Relaxed structures: Ir2Rh4Al3Ga3

In Ir2Rh4Al3Ga3, every Ga atom was replaced by Ge, Cd or Sn. Each began in the structure of Ir2Rh4Al3Ga3, and the atoms and the lattice relaxed within its symmetry.

Ir2Rh4Al3Ge3 (Pmmm), relaxed in PBEsol:
{"group": "Pmmm", "cell": {"a": 2.888, "b": 5.772, "c": 9.858}, "sites": [["Al", "1h", 0.5, 0.5, 0.5], ["Al", "2t", 0.5, 0.5, 0.1696], ["Ge", "1d", 0.5, 0, 0.5], ["Ge", "2s", 0.5, 0, 0.1688], ["Ir", "2m", 0, 0.252, 0], ["Rh", "4u", 0, 0.2497, 0.3357]]}

Ir2Rh4Al3Ge3 (Pmmm), relaxed in HSE06:
{"group": "Pmmm", "cell": {"a": 2.884, "b": 5.758, "c": 9.879}, "sites": [["Al", "1h", 0.5, 0.5, 0.5], ["Al", "2t", 0.5, 0.5, 0.1692], ["Ge", "1d", 0.5, 0, 0.5], ["Ge", "2s", 0.5, 0, 0.1683], ["Ir", "2m", 0, 0.2512, 0], ["Rh", "4u", 0, 0.2493, 0.3356]]}

Ir2Rh4Al3Cd3 (Pmmm), relaxed in PBEsol:
{"group": "Pmmm", "cell": {"a": 3.005, "b": 6.476, "c": 9.007}, "sites": [["Al", "1h", 0.5, 0.5, 0.5], ["Al", "2t", 0.5, 0.5, 0.1676], ["Cd", "1d", 0.5, 0, 0.5], ["Cd", "2s", 0.5, 0, 0.169], ["Ir", "2m", 0, 0.2788, 0], ["Rh", "4u", 0, 0.2791, 0.3344]]}

Ir2Rh4Al3Cd3 (Pmmm), relaxed in HSE06:
{"group": "Pmmm", "cell": {"a": 3.015, "b": 6.507, "c": 9.012}, "sites": [["Al", "1h", 0.5, 0.5, 0.5], ["Al", "2t", 0.5, 0.5, 0.1673], ["Cd", "1d", 0.5, 0, 0.5], ["Cd", "2s", 0.5, 0, 0.1688], ["Ir", "2m", 0, 0.2814, 0], ["Rh", "4u", 0, 0.282, 0.3343]]}

Ir2Rh4Al3Sn3 (Pmmm), relaxed in PBEsol:
{"group": "Pmmm", "cell": {"a": 2.983, "b": 6.764, "c": 8.947}, "sites": [["Al", "1h", 0.5, 0.5, 0.5], ["Al", "2t", 0.5, 0.5, 0.1686], ["Ir", "2m", 0, 0.277, 0], ["Rh", "4u", 0, 0.2749, 0.3342], ["Sn", "1d", 0.5, 0, 0.5], ["Sn", "2s", 0.5, 0, 0.1674]]}

Ir2Rh4Al3Sn3 (Pmmm), relaxed in HSE06:
{"group": "Pmmm", "cell": {"a": 2.966, "b": 6.826, "c": 8.894}, "sites": [["Al", "1h", 0.5, 0.5, 0.5], ["Al", "2t", 0.5, 0.5, 0.1678], ["Ir", "2m", 0, 0.2769, 0], ["Rh", "4u", 0, 0.2754, 0.3341], ["Sn", "1d", 0.5, 0, 0.5], ["Sn", "2s", 0.5, 0, 0.1669]]}

Ir2Rh4Al3Cd3 (Pmmm), held on the lattice of Ir2Rh4Al3Ga3, relaxed in r2SCAN:
{"group": "Pmmm", "cell": {"a": 2.997, "b": 5.981, "c": 8.994}, "sites": [["Al", "1h", 0.5, 0.5, 0.5], ["Al", "2t", 0.5, 0.5, 0.1671], ["Cd", "1d", 0.5, 0, 0.5], ["Cd", "2s", 0.5, 0, 0.1714], ["Ir", "2m", 0, 0.2703, 0], ["Rh", "4u", 0, 0.2735, 0.3348]]}

Ir2Rh4Al3Cd3 (Pmmm), held on the lattice of Ir2Rh4Al3Ga3, relaxed in PBEsol:
{"group": "Pmmm", "cell": {"a": 2.993, "b": 5.967, "c": 8.974}, "sites": [["Al", "1h", 0.5, 0.5, 0.5], ["Al", "2t", 0.5, 0.5, 0.1675], ["Cd", "1d", 0.5, 0, 0.5], ["Cd", "2s", 0.5, 0, 0.1713], ["Ir", "2m", 0, 0.2697, 0], ["Rh", "4u", 0, 0.2728, 0.3348]]}

Ir2Rh4Al3Cd3 (Pmmm), held on the lattice of Ir2Rh4Al3Ga3, relaxed in HSE06:
{"group": "Pmmm", "cell": {"a": 2.988, "b": 5.973, "c": 8.974}, "sites": [["Al", "1h", 0.5, 0.5, 0.5], ["Al", "2t", 0.5, 0.5, 0.1671], ["Cd", "1d", 0.5, 0, 0.5], ["Cd", "2s", 0.5, 0, 0.1713], ["Ir", "2m", 0, 0.271, 0], ["Rh", "4u", 0, 0.2745, 0.3346]]}
